Relaxed structures: GaAlNP

One point defect at a time was put into GaAlNP: N vacancy (site 1 of 3); P vacancy (site 3 of 3); Ga vacancy (next to 2 N). The perfect cell has 36 atoms. Its lattice was held, and the atoms relaxed.

GaAlNP (Cm), relaxed in r2SCAN+rVV10:
{"group": "Cm", "cell": {"a": 13.089, "b": 3.488, "c": 8.214, "beta": 105.32}, "sites": [["Al", "2a", 0.0988, 0, 0.1992], ["Al", "2a", 0.2639, 0.5, 0.5822], ["Al", "2a", 0.459, 0, 0.9084], ["Ga", "2a", 0.0709, 0, 0.5889], ["Ga", "2a", 0.1946, 0.5, 0.9339], ["Ga", "2a", 0.4127, 0, 0.2988], ["N", "2a", 0.0008, 0, 0.3399], ["N", "2a", 0.0874, 0.5, 0.0755], ["N", "2a", 0.1488, 0.5, 0.6777], ["P", "2a", 0.2616, 0, 0.4014], ["P", "2a", 0.3112, 0, 0.0144], ["P", "2a", 0.4404, 0.5, 0.7298]]}

A neutral N vacancy (site 1 of 3) in GaAlNP (Cm), 36-atom cell, relaxed in r2SCAN:
35
Lattice="-2.1926 0 7.9311 6.5591 -5.2411 0.0221 6.5591 5.2411 0.0221" pbc="T T T"
P 10.593 -1.715 0.115
P 4.167 0 0.107
P 10.593 1.715 0.115
N 7.541 -3.591 0.597
N 7.541 3.591 0.597
Al 0.857 0 1.598
Al 7.331 -2.024 1.683
Al 7.331 2.024 1.683
Ga 4.708 -3.536 2.354
Ga 4.769 0 2.36
Ga 4.708 3.536 2.354
N 5.771 -1.824 2.744
N 12.366 0 2.735
N 5.771 1.824 2.744
P 9.084 -1.781 3.189
P 2.564 0 3.209
P 9.084 1.781 3.189
Al 8.729 0 4.557
Ga 6.166 -1.773 4.711
Al 2.211 -1.723 4.674
Ga -0.361 0 4.674
Al 2.211 1.723 4.674
Ga 6.166 1.773 4.711
N 7.025 0 5.263
N 7.035 -3.511 5.412
N 7.035 3.511 5.412
P 10.701 0 5.761
P 4.192 -1.687 5.899
P 4.192 1.687 5.899
Al 4.023 -3.518 7.196
Al 4.023 3.518 7.196
Ga 7.036 0 7.282
Ga 0.559 -1.715 7.421
Ga 0.559 1.715 7.421
Al 4.32 0 7.483

A neutral N vacancy (site 1 of 3) in GaAlNP (Cm), 36-atom cell, relaxed in PBEsol:
35
Lattice="-2.1901 0 7.9101 6.5615 -5.2318 0.0247 6.5615 5.2318 0.0247" pbc="T T T"
P 10.589 -1.715 0.125
P 4.165 0 0.102
P 10.589 1.715 0.125
N 7.55 -3.584 0.59
N 7.55 3.584 0.59
Al 0.866 0 1.588
Al 7.344 -2.001 1.659
Al 7.344 2.001 1.659
Ga 4.723 -3.528 2.357
Ga 4.777 0 2.36
Ga 4.723 3.528 2.357
N 5.779 -1.812 2.735
N 12.377 0 2.729
N 5.779 1.812 2.735
P 9.094 -1.779 3.183
P 2.57 0 3.2
P 9.094 1.779 3.183
Al 8.726 0 4.561
Ga 6.174 -1.77 4.698
Al 2.211 -1.72 4.675
Ga -0.348 0 4.655
Al 2.211 1.72 4.675
Ga 6.174 1.77 4.698
N 7.016 0 5.27
N 7.028 -3.504 5.405
N 7.028 3.504 5.405
P 10.712 0 5.732
P 4.199 -1.669 5.885
P 4.199 1.669 5.885
Al 4.022 -3.512 7.174
Al 4.022 3.512 7.174
Ga 7.031 0 7.283
Ga 0.548 -1.711 7.402
Ga 0.548 1.711 7.402
Al 4.321 0 7.497

A neutral N vacancy (site 1 of 3) in GaAlNP (Cm), 36-atom cell, relaxed in r2SCAN+rVV10:
35
Lattice="-2.1923 0 7.9161 6.5444 -5.2325 0.0182 6.5444 5.2325 0.0182" pbc="T T T"
P 10.566 -1.714 0.11
P 4.155 0 0.104
P 10.566 1.714 0.11
N 7.525 -3.584 0.59
N 7.525 3.584 0.59
Al 0.857 0 1.593
Al 7.315 -2.014 1.669
Al 7.315 2.014 1.669
Ga 4.7 -3.53 2.348
Ga 4.7 3.53 2.348
Ga 4.759 0 2.356
N 5.757 -1.819 2.734
N 12.338 0 2.721
N 5.757 1.819 2.734
P 9.064 -1.779 3.176
P 2.559 0 3.201
P 9.064 1.779 3.176
Al 8.706 0 4.543
Ga 6.15 -1.771 4.696
Al 2.204 -1.721 4.666
Ga -0.36 0 4.662
Al 2.204 1.721 4.666
Ga 6.15 1.771 4.696
N 7.003 0 5.25
N 7.014 -3.505 5.397
N 7.014 3.505 5.397
P 10.677 0 5.739
P 4.182 -1.68 5.886
P 4.182 1.68 5.886
Al 4.007 -3.513 7.178
Al 4.007 3.513 7.178
Ga 7.012 0 7.265
Ga 0.547 -1.711 7.405
Ga 0.547 1.711 7.405
Al 4.307 0 7.475

A neutral P vacancy (site 3 of 3) in GaAlNP (Cm), 36-atom cell, relaxed in r2SCAN:
35
Lattice="-2.1926 0 7.9311 6.5591 -5.2411 0.0221 6.5591 5.2411 0.0221" pbc="T T T"
P 4.055 0.005 0.123
P 10.614 1.742 0.145
P 10.561 -1.747 0.306
N 7.529 -3.468 0.604
N 7.529 -0.026 0.604
N 7.56 3.494 0.658
Al 7.263 -1.747 1.482
Al 0.865 0.01 1.604
Al 7.424 1.737 1.626
Ga 4.755 -3.534 2.385
Ga 4.755 0.04 2.385
Ga 4.678 3.494 2.61
N 5.86 -5.196 2.749
N 5.817 -1.747 2.701
N 5.86 1.702 2.749
P 2.554 0.15 3.219
P 9.113 1.597 3.241
Al 2.192 2.071 4.543
Al 2.201 -1.747 4.58
Al 8.751 -0.324 4.565
Ga 6.207 -1.747 4.684
Ga -0.323 0.02 4.697
Ga 6.236 1.728 4.719
N 7.052 -3.468 5.393
N 7.052 -0.026 5.393
N 7.062 3.494 5.393
P 4.174 -1.747 5.777
P 10.725 -0.059 5.814
P 4.166 1.806 5.792
Al 4.013 -3.517 7.171
Al 4.013 0.023 7.171
Al 4.004 3.494 7.306
Ga 0.519 -1.747 7.406
Ga 7.096 -0.019 7.415
Ga 0.537 1.766 7.393

A neutral P vacancy (site 3 of 3) in GaAlNP (Cm), 36-atom cell, relaxed in PBEsol:
35
Lattice="-2.1901 0 7.9101 6.5615 -5.2318 0.0247 6.5615 5.2318 0.0247" pbc="T T T"
P 4.05 0.004 0.129
P 10.611 1.74 0.154
P 10.552 -1.744 0.331
N 7.538 -3.468 0.606
N 7.538 -0.02 0.606
N 7.564 3.488 0.656
Al 7.291 -1.744 1.49
Al 0.872 0.008 1.59
Al 7.433 1.736 1.614
Ga 4.767 -3.524 2.385
Ga 4.767 0.037 2.385
Ga 4.685 3.488 2.627
N 5.821 -1.744 2.697
N -0.697 0.041 2.719
N 5.865 1.703 2.743
P 2.56 0.146 3.21
P 9.122 1.598 3.235
Al 8.757 -0.329 4.547
Al 2.195 2.073 4.522
Al 2.2 -1.744 4.579
Ga 6.203 -1.744 4.675
Ga -0.309 0.021 4.682
Ga 6.253 1.723 4.707
N 7.054 -3.457 5.381
N 7.054 -0.031 5.381
N 7.058 3.488 5.39
P 4.177 -1.744 5.762
P 10.733 -0.061 5.787
P 4.172 1.805 5.762
Al 4.011 -3.515 7.157
Al 4.011 0.027 7.157
Al 3.993 3.488 7.29
Ga 0.508 -1.744 7.389
Ga 7.093 -0.02 7.398
Ga 0.532 1.764 7.373

A neutral P vacancy (site 3 of 3) in GaAlNP (Cm), 36-atom cell, relaxed in r2SCAN+rVV10:
35
Lattice="-2.1923 0 7.9161 6.5444 -5.2325 0.0182 6.5444 5.2325 0.0182" pbc="T T T"
P 4.044 0.003 0.121
P 10.588 1.741 0.139
P 10.532 -1.744 0.305
N 7.514 -3.464 0.601
N 7.514 -0.024 0.601
N 7.542 3.488 0.652
Al 7.261 -1.744 1.485
Al 0.862 0.008 1.597
Al 7.407 1.736 1.615
Ga 4.746 -3.526 2.378
Ga 4.746 0.038 2.378
Ga 4.665 3.488 2.606
N 5.803 -1.744 2.692
N -0.701 0.042 2.721
N 5.844 1.702 2.739
P 2.548 0.147 3.21
P 9.093 1.597 3.228
Al 8.729 -0.324 4.544
Al 2.185 2.068 4.525
Al 2.193 -1.744 4.571
Ga 6.191 -1.744 4.67
Ga -0.323 0.02 4.687
Ga 6.222 1.724 4.705
N 7.033 -3.462 5.377
N 7.033 -0.026 5.377
N 7.041 3.488 5.378
P 4.164 -1.744 5.763
P 10.698 -0.058 5.794
P 4.154 1.802 5.775
Al 3.998 -3.511 7.156
Al 3.998 0.022 7.156
Al 3.984 3.488 7.288
Ga 0.507 -1.744 7.39
Ga 7.073 -0.018 7.395
Ga 0.528 1.762 7.376
